Relaxed structures: TiCo2Al

In TiCo2Al, one Co atom in 16 was replaced by Hf or Ta. All runs used one cell of 32 atoms, in which the atoms and the lattice relaxed.

Hf substituting for Co in TiCo2Al (Fm-3m), 1 in 16, spin-polarized, relaxed in r2SCAN (doubtful):
{"group": "F-43m", "cell": {"a": 11.75}, "sites": [["Al", "16e", 0.1234, 0.1234, 0.3766], ["Al", "16e", 0.1319, 0.1319, 0.8681], ["Co", "4b", 0, 0, 0.5], ["Co", "4c", 0.25, 0.25, 0.25], ["Co", "4d", 0.25, 0.25, 0.75], ["Co", "24f", 0, 0, 0.248], ["Co", "24g", 0.0002, 0.25, 0.75], ["Hf", "4a", 0, 0, 0], ["Ti", "16e", 0.1242, 0.1242, 0.6242], ["Ti", "16e", 0.1316, 0.1316, 0.1316]]}

Hf substituting for Co in TiCo2Al (Fm-3m), 1 in 16, spin-polarized, relaxed in PBEsol:
{"group": "F-43m", "cell": {"a": 11.659}, "sites": [["Al", "16e", 0.1235, 0.1235, 0.3765], ["Al", "16e", 0.1317, 0.1317, 0.8683], ["Co", "4b", 0, 0, 0.5], ["Co", "4c", 0.25, 0.25, 0.25], ["Co", "4d", 0.25, 0.25, 0.75], ["Co", "24f", 0, 0, 0.2491], ["Co", "24g", 0.0001, 0.25, 0.75], ["Hf", "4a", 0, 0, 0], ["Ti", "16e", 0.1237, 0.1237, 0.6237], ["Ti", "16e", 0.1309, 0.1309, 0.1309]]}

Hf substituting for Co in TiCo2Al (Fm-3m), 1 in 16, spin-polarized, relaxed in r2SCAN+rVV10 (doubtful):
{"group": "F-43m", "cell": {"a": 11.719}, "sites": [["Al", "16e", 0.1234, 0.1234, 0.3766], ["Al", "16e", 0.1319, 0.1319, 0.8681], ["Co", "4b", 0, 0, 0.5], ["Co", "4c", 0.25, 0.25, 0.25], ["Co", "4d", 0.25, 0.25, 0.75], ["Co", "24f", 0, 0, 0.2482], ["Co", "24g", 0.0001, 0.25, 0.75], ["Hf", "4a", 0, 0, 0], ["Ti", "16e", 0.1241, 0.1241, 0.6241], ["Ti", "16e", 0.1314, 0.1314, 0.1314]]}

Ta substituting for Co in TiCo2Al (Fm-3m), 1 in 16, spin-polarized, relaxed in r2SCAN (doubtful):
{"group": "F-43m", "cell": {"a": 11.719}, "sites": [["Al", "16e", 0.124, 0.124, 0.376], ["Al", "16e", 0.13, 0.13, 0.87], ["Co", "4b", 0, 0, 0.5], ["Co", "4c", 0.25, 0.25, 0.25], ["Co", "4d", 0.25, 0.25, 0.75], ["Co", "24f", 0, 0, 0.2495], ["Co", "24g", 0.0001, 0.25, 0.75], ["Ta", "4a", 0, 0, 0], ["Ti", "16e", 0.1246, 0.1246, 0.6246], ["Ti", "16e", 0.1299, 0.1299, 0.1299]]}

Ta substituting for Co in TiCo2Al (Fm-3m), 1 in 16, spin-polarized, relaxed in PBEsol:
{"group": "F-43m", "cell": {"a": 11.611}, "sites": [["Al", "16e", 0.1244, 0.1244, 0.3756], ["Al", "16e", 0.1294, 0.1294, 0.8706], ["Co", "4b", 0, 0, 0.5], ["Co", "4c", 0.25, 0.25, 0.25], ["Co", "4d", 0.25, 0.25, 0.75], ["Co", "24f", 0, 0, 0.2525], ["Co", "24g", 0.0006, 0.25, 0.75], ["Ta", "4a", 0, 0, 0], ["Ti", "16e", 0.124, 0.124, 0.624], ["Ti", "16e", 0.1281, 0.1281, 0.1281]]}

Ta substituting for Co in TiCo2Al (Fm-3m), 1 in 16, spin-polarized, relaxed in r2SCAN+rVV10 (doubtful):
{"group": "F-43m", "cell": {"a": 11.69}, "sites": [["Al", "16e", 0.124, 0.124, 0.376], ["Al", "16e", 0.13, 0.13, 0.87], ["Co", "4b", 0, 0, 0.5], ["Co", "4c", 0.25, 0.25, 0.25], ["Co", "4d", 0.25, 0.25, 0.75], ["Co", "24f", 0, 0, 0.2496], ["Co", "24g", 0.0001, 0.25, 0.75], ["Ta", "4a", 0, 0, 0], ["Ti", "16e", 0.1246, 0.1246, 0.6246], ["Ti", "16e", 0.1299, 0.1299, 0.1299]]}
